Relaxed structures: ZrCo2

One point defect at a time was put into ZrCo2: Co-on-Zr antisite; N interstitial. The perfect cell has 24 atoms. Its lattice was held, and the atoms relaxed.

A neutral N interstitial in ZrCo2 (Fd-3m), 24-atom cell, spin-polarized, relaxed in PBEsol (VASP):
25
Lattice="0 0 6.7984 6.7984 0 0 0 6.7984 0" pbc="T T T"
Zr 3.377 3.324 0.143
Co 4.297 0.793 0.846
Co 0.846 4.244 0.846
Co 5.948 2.527 0.852
Co 2.581 5.894 0.852
Zr 1.442 1.387 1.442
Zr 5.125 5.071 1.778
Co 5.948 0.798 2.582
N 2.608 2.556 2.608
Co 4.405 2.551 2.605
Co 2.606 4.353 2.606
Co 0.852 5.894 2.581
Zr 3.378 0.089 3.378
Zr 0.143 3.324 3.377
Co 5.956 5.902 4.237
Co 0.846 0.793 4.297
Co 4.321 4.267 4.321
Co 2.605 2.551 4.405
Zr 5.125 1.725 5.125
Zr 1.778 5.071 5.125
Co 2.582 0.798 5.948
Co 0.852 2.527 5.948
Co 5.956 4.183 5.956
Co 4.237 5.902 5.956
Zr 6.669 6.615 6.669
